Relaxed structures: ReSi

Films of ReSi with (001) faces were cut to different thicknesses. Each has the bulk's composition, and bare surfaces. The in-plane lattice was held at the bulk's, and all atoms relaxed.

The (001) surface of ReSi (P213), 4.8 Å film, relaxed in PBEsol (VASP):
8
Lattice="4.7643 0 0 0 4.7643 0 0 0 16.4727" pbc="T T F"
Si 1.191 1.693 6.714
Si 3.573 3.072 6.715
Re 3.573 0.694 7.357
Re 1.191 4.07 7.357
Re 1.191 1.688 9.115
Re 3.573 3.076 9.116
Si 3.573 0.689 9.757
Si 1.191 4.075 9.758

The (001) surface of ReSi (P213), 7.1 Å film, relaxed in PBEsol (VASP):
12
Lattice="4.7643 0 0 0 4.7643 0 0 0 18.8545" pbc="T T F"
Si 2.892 3.136 6.555
Re 0.554 4.07 6.833
Si 0.774 1.688 7.06
Re 3.053 0.744 7.608
Re 4.21 2.997 8.79
Si 1.812 4.029 9.042
Si 4.194 0.736 9.813
Re 1.828 1.767 10.064
Re 0.671 4.02 11.246
Si 3.156 3.077 11.794
Re 2.936 0.694 12.022
Si 0.51 1.628 12.3

The (001) surface of ReSi (P213), 9.5 Å film, relaxed in PBEsol (VASP):
16
Lattice="4.7643 0 0 0 4.7643 0 0 0 21.2363" pbc="T T F"
Si 2.853 3.1 6.542
Re 0.502 4.056 6.809
Si 0.764 1.673 7.116
Re 3.063 0.732 7.542
Re 4.173 2.992 8.814
Si 1.764 4.029 8.989
Si 4.013 0.732 9.834
Re 1.753 1.743 10.046
Re 0.629 4.125 11.19
Si 3.133 3.114 11.402
Si 0.618 1.647 12.247
Re 2.974 0.61 12.423
Re 4.084 3.114 13.695
Si 1.618 4.055 14.12
Re 1.88 1.674 14.427
Si 4.294 0.718 14.694
